Relaxed structures: Ti3O4

In Ti3O4, one O atom in 20 (4-fold site) was replaced by N, F or S. All runs used one cell of 35 atoms, in which the atoms and the lattice relaxed.

Ti3O4 (I4/mmm), relaxed in r2SCAN:
{"group": "I4/mmm", "cell": {"a": 4.125, "c": 8.156}, "sites": [["O", "4c", 0, 0.5, 0], ["O", "4e", 0, 0, 0.2558], ["Ti", "2a", 0, 0, 0], ["Ti", "4d", 0, 0.5, 0.25]]}

Ti3O4 (I4/mmm), relaxed in PBEsol:
{"group": "I4/mmm", "cell": {"a": 4.1, "c": 8.096}, "sites": [["O", "4c", 0, 0.5, 0], ["O", "4e", 0, 0, 0.2576], ["Ti", "2a", 0, 0, 0], ["Ti", "4d", 0, 0.5, 0.25]]}

Ti3O4 (I4/mmm), relaxed in r2SCAN+D3(BJ)-ATM:
{"group": "I4/mmm", "cell": {"a": 4.115, "c": 8.135}, "sites": [["O", "4c", 0, 0.5, 0], ["O", "4e", 0, 0, 0.2563], ["Ti", "2a", 0, 0, 0], ["Ti", "4d", 0, 0.5, 0.25]]}

Ti3O4 (I4/mmm), relaxed in HSE06:
{"group": "I4/mmm", "cell": {"a": 4.104, "c": 8.102}, "sites": [["O", "4c", 0, 0.5, 0], ["O", "4e", 0, 0, 0.2577], ["Ti", "2a", 0, 0, 0], ["Ti", "4d", 0, 0.5, 0.25]]}

N substituting for O (4-fold site) in Ti3O4 (I4/mmm), 1 in 20, relaxed in r2SCAN:
{"group": "C2/m", "cell": {"a": 13.045, "b": 8.165, "c": 9.222, "beta": 134.9}, "sites": [["N", "2a", 0, 0, 0], ["O", "2b", 0, 0.5, 0], ["O", "4h", 0, 0.2558, 0.5], ["O", "4i", 0.1003, 0, 0.4006], ["O", "4i", 0.1012, 0.5, 0.4019], ["O", "4i", 0.1985, 0.5, 0.7986], ["O", "4i", 0.1993, 0, 0.7994], ["O", "8j", 0.102, 0.2451, 0.9035], ["O", "8j", 0.2017, 0.2525, 0.303], ["Ti", "2c", 0, 0, 0.5], ["Ti", "4g", 0, 0.2429, 0], ["Ti", "4i", 0.0989, 0.5, 0.8979], ["Ti", "4i", 0.1914, 0, 0.2864], ["Ti", "8j", 0.0957, 0.2512, 0.3947], ["Ti", "8j", 0.1985, 0.2502, 0.7992]]}

N substituting for O (4-fold site) in Ti3O4 (I4/mmm), 1 in 20, relaxed in PBEsol:
{"group": "C2/m", "cell": {"a": 12.969, "b": 8.107, "c": 9.168, "beta": 134.96}, "sites": [["N", "2a", 0, 0, 0], ["O", "2b", 0, 0.5, 0], ["O", "4h", 0, 0.2575, 0.5], ["O", "4i", 0.1005, 0, 0.4014], ["O", "4i", 0.101, 0.5, 0.4014], ["O", "4i", 0.1984, 0.5, 0.7986], ["O", "4i", 0.1998, 0, 0.7998], ["O", "8j", 0.1016, 0.2435, 0.9023], ["O", "8j", 0.2011, 0.2549, 0.3022], ["Ti", "2c", 0, 0, 0.5], ["Ti", "4g", 0, 0.2437, 0], ["Ti", "4i", 0.0989, 0.5, 0.8985], ["Ti", "4i", 0.1927, 0, 0.2886], ["Ti", "8j", 0.0967, 0.2508, 0.396], ["Ti", "8j", 0.1992, 0.2503, 0.7994]]}

N substituting for O (4-fold site) in Ti3O4 (I4/mmm), 1 in 20, relaxed in r2SCAN+D3(BJ)-ATM:
{"group": "C2/m", "cell": {"a": 13.015, "b": 8.144, "c": 9.201, "beta": 134.91}, "sites": [["N", "2a", 0, 0, 0], ["O", "2b", 0, 0.5, 0], ["O", "4h", 0, 0.2562, 0.5], ["O", "4i", 0.1003, 0, 0.4008], ["O", "4i", 0.1014, 0.5, 0.402], ["O", "4i", 0.1984, 0.5, 0.7984], ["O", "4i", 0.1995, 0, 0.7996], ["O", "8j", 0.102, 0.2447, 0.9035], ["O", "8j", 0.2017, 0.2531, 0.3029], ["Ti", "2c", 0, 0, 0.5], ["Ti", "4g", 0, 0.243, 0], ["Ti", "4i", 0.0988, 0.5, 0.8978], ["Ti", "4i", 0.1917, 0, 0.2868], ["Ti", "8j", 0.0958, 0.2511, 0.3948], ["Ti", "8j", 0.1985, 0.2502, 0.7991]]}

N substituting for O (4-fold site) in Ti3O4 (I4/mmm), 1 in 20, relaxed in HSE06:
{"group": "C2/m", "cell": {"a": 12.975, "b": 8.11, "c": 9.189, "beta": 134.8}, "sites": [["N", "2a", 0, 0, 0], ["O", "2b", 0, 0.5, 0], ["O", "4h", 0, 0.2583, 0.5], ["O", "4i", 0.1005, 0, 0.3974], ["O", "4i", 0.1017, 0.5, 0.4031], ["O", "4i", 0.1971, 0, 0.7976], ["O", "4i", 0.1998, 0.5, 0.7984], ["O", "8j", 0.1034, 0.2429, 0.909], ["O", "8j", 0.2036, 0.2502, 0.3048], ["Ti", "2c", 0, 0, 0.5], ["Ti", "4g", 0, 0.2433, 0], ["Ti", "4i", 0.1012, 0.5, 0.8969], ["Ti", "4i", 0.1896, 0, 0.2816], ["Ti", "8j", 0.0914, 0.2523, 0.3899], ["Ti", "8j", 0.1949, 0.2504, 0.7992]]}

F substituting for O (4-fold site) in Ti3O4 (I4/mmm), 1 in 20, relaxed in r2SCAN:
{"group": "C2/m", "cell": {"a": 13.023, "b": 8.205, "c": 9.219, "beta": 134.56}, "sites": [["F", "2a", 0, 0, 0], ["O", "2b", 0, 0.5, 0], ["O", "4h", 0, 0.253, 0.5], ["O", "4i", 0.0906, 0.5, 0.3861], ["O", "4i", 0.102, 0, 0.4024], ["O", "4i", 0.1963, 0, 0.7958], ["O", "4i", 0.2063, 0.5, 0.8027], ["O", "8j", 0.0936, 0.2456, 0.8934], ["O", "8j", 0.1964, 0.2536, 0.2918], ["Ti", "2c", 0, 0, 0.5], ["Ti", "4g", 0, 0.2673, 0], ["Ti", "4i", 0.1116, 0.5, 0.9092], ["Ti", "4i", 0.2156, 0, 0.3278], ["Ti", "8j", 0.1085, 0.2521, 0.4111], ["Ti", "8j", 0.2022, 0.2497, 0.8079]]}

F substituting for O (4-fold site) in Ti3O4 (I4/mmm), 1 in 20, relaxed in PBEsol:
{"group": "C2/m", "cell": {"a": 12.95, "b": 8.145, "c": 9.16, "beta": 134.6}, "sites": [["F", "2a", 0, 0, 0], ["O", "2b", 0, 0.5, 0], ["O", "4h", 0, 0.2553, 0.5], ["O", "4i", 0.0915, 0.5, 0.3876], ["O", "4i", 0.1013, 0, 0.4012], ["O", "4i", 0.1971, 0, 0.7966], ["O", "4i", 0.2052, 0.5, 0.802], ["O", "8j", 0.095, 0.2436, 0.8948], ["O", "8j", 0.1971, 0.2557, 0.294], ["Ti", "2c", 0, 0, 0.5], ["Ti", "4g", 0, 0.2664, 0], ["Ti", "4i", 0.1096, 0.5, 0.9073], ["Ti", "4i", 0.2153, 0, 0.3261], ["Ti", "8j", 0.1067, 0.2507, 0.4092], ["Ti", "8j", 0.2018, 0.2499, 0.8055]]}

F substituting for O (4-fold site) in Ti3O4 (I4/mmm), 1 in 20, relaxed in r2SCAN+D3(BJ)-ATM:
{"group": "C2/m", "cell": {"a": 12.994, "b": 8.181, "c": 9.197, "beta": 134.57}, "sites": [["F", "2a", 0, 0, 0], ["O", "2b", 0, 0.5, 0], ["O", "4h", 0, 0.2536, 0.5], ["O", "4i", 0.0907, 0.5, 0.3862], ["O", "4i", 0.1018, 0, 0.4021], ["O", "4i", 0.1963, 0, 0.7958], ["O", "4i", 0.2061, 0.5, 0.8026], ["O", "8j", 0.0938, 0.2449, 0.8938], ["O", "8j", 0.1966, 0.2541, 0.2921], ["Ti", "2c", 0, 0, 0.5], ["Ti", "4g", 0, 0.2669, 0], ["Ti", "4i", 0.1111, 0.5, 0.9088], ["Ti", "4i", 0.2155, 0, 0.3274], ["Ti", "8j", 0.1081, 0.2519, 0.4106], ["Ti", "8j", 0.2019, 0.2497, 0.8075]]}

F substituting for O (4-fold site) in Ti3O4 (I4/mmm), 1 in 20, relaxed in HSE06:
{"group": "C2/m", "cell": {"a": 12.953, "b": 8.158, "c": 9.175, "beta": 134.28}, "sites": [["F", "2a", 0, 0, 0], ["O", "2b", 0, 0.5, 0], ["O", "4h", 0, 0.252, 0.5], ["O", "4i", 0.0898, 0.5, 0.3836], ["O", "4i", 0.1047, 0, 0.4049], ["O", "4i", 0.1923, 0, 0.7913], ["O", "4i", 0.2082, 0.5, 0.8049], ["O", "8j", 0.0888, 0.2448, 0.8887], ["O", "8j", 0.194, 0.2529, 0.286], ["Ti", "2c", 0, 0, 0.5], ["Ti", "4g", 0, 0.2692, 0], ["Ti", "4i", 0.1162, 0.5, 0.9155], ["Ti", "4i", 0.216, 0, 0.3278], ["Ti", "8j", 0.113, 0.2559, 0.417], ["Ti", "8j", 0.2045, 0.248, 0.8162]]}

S substituting for O (4-fold site) in Ti3O4 (I4/mmm), 1 in 20, relaxed in r2SCAN:
{"group": "C2/m", "cell": {"a": 13.068, "b": 8.341, "c": 9.241, "beta": 134.4}, "sites": [["O", "2b", 0, 0.5, 0], ["O", "4h", 0, 0.2531, 0.5], ["O", "4i", 0.0892, 0.5, 0.3835], ["O", "4i", 0.1034, 0, 0.4064], ["O", "4i", 0.1938, 0.5, 0.7885], ["O", "4i", 0.1994, 0, 0.8012], ["O", "8j", 0.1056, 0.252, 0.9056], ["O", "8j", 0.204, 0.2546, 0.3075], ["S", "2a", 0, 0, 0], ["Ti", "2c", 0, 0, 0.5], ["Ti", "4g", 0, 0.2704, 0], ["Ti", "4i", 0.1054, 0.5, 0.9006], ["Ti", "4i", 0.222, 0, 0.3336], ["Ti", "8j", 0.0962, 0.247, 0.3946], ["Ti", "8j", 0.1969, 0.2495, 0.7929]]}

S substituting for O (4-fold site) in Ti3O4 (I4/mmm), 1 in 20, relaxed in PBEsol:
{"group": "C2/m", "cell": {"a": 12.985, "b": 8.273, "c": 9.184, "beta": 134.43}, "sites": [["O", "2b", 0, 0.5, 0], ["O", "4h", 0, 0.2545, 0.5], ["O", "4i", 0.0897, 0.5, 0.3843], ["O", "4i", 0.1032, 0, 0.4059], ["O", "4i", 0.1945, 0.5, 0.7902], ["O", "4i", 0.1987, 0, 0.8], ["O", "8j", 0.1045, 0.2497, 0.9045], ["O", "8j", 0.2036, 0.2565, 0.3068], ["S", "2a", 0, 0, 0], ["Ti", "2c", 0, 0, 0.5], ["Ti", "4g", 0, 0.2697, 0], ["Ti", "4i", 0.1057, 0.5, 0.902], ["Ti", "4i", 0.221, 0, 0.3316], ["Ti", "8j", 0.0968, 0.247, 0.3957], ["Ti", "8j", 0.1977, 0.2495, 0.7944]]}

S substituting for O (4-fold site) in Ti3O4 (I4/mmm), 1 in 20, relaxed in r2SCAN+D3(BJ)-ATM:
{"group": "C2/m", "cell": {"a": 13.036, "b": 8.316, "c": 9.215, "beta": 134.4}, "sites": [["O", "2b", 0, 0.5, 0], ["O", "4h", 0, 0.2535, 0.5], ["O", "4i", 0.0893, 0.5, 0.3836], ["O", "4i", 0.1031, 0, 0.4061], ["O", "4i", 0.1939, 0.5, 0.7886], ["O", "4i", 0.1993, 0, 0.8011], ["O", "8j", 0.1057, 0.2515, 0.9059], ["O", "8j", 0.2042, 0.2552, 0.3076], ["S", "2a", 0, 0, 0], ["Ti", "2c", 0, 0, 0.5], ["Ti", "4g", 0, 0.2701, 0], ["Ti", "4i", 0.1055, 0.5, 0.9009], ["Ti", "4i", 0.2216, 0, 0.3331], ["Ti", "8j", 0.096, 0.2471, 0.3941], ["Ti", "8j", 0.1967, 0.2494, 0.7929]]}

S substituting for O (4-fold site) in Ti3O4 (I4/mmm), 1 in 20, relaxed in HSE06:
{"group": "C2/m", "cell": {"a": 13.032, "b": 8.294, "c": 9.177, "beta": 134.34}, "sites": [["O", "2b", 0, 0.5, 0], ["O", "4h", 0, 0.2568, 0.5], ["O", "4i", 0.0881, 0.5, 0.3813], ["O", "4i", 0.1024, 0, 0.4049], ["O", "4i", 0.1931, 0.5, 0.7847], ["O", "4i", 0.2019, 0, 0.8046], ["O", "8j", 0.1108, 0.2518, 0.9123], ["O", "8j", 0.2051, 0.2545, 0.3091], ["S", "2a", 0, 0, 0], ["Ti", "2c", 0, 0, 0.5], ["Ti", "4g", 0, 0.2723, 0], ["Ti", "4i", 0.1037, 0.5, 0.8957], ["Ti", "4i", 0.2239, 0, 0.338], ["Ti", "8j", 0.0931, 0.2475, 0.3896], ["Ti", "8j", 0.1924, 0.2498, 0.7859]]}
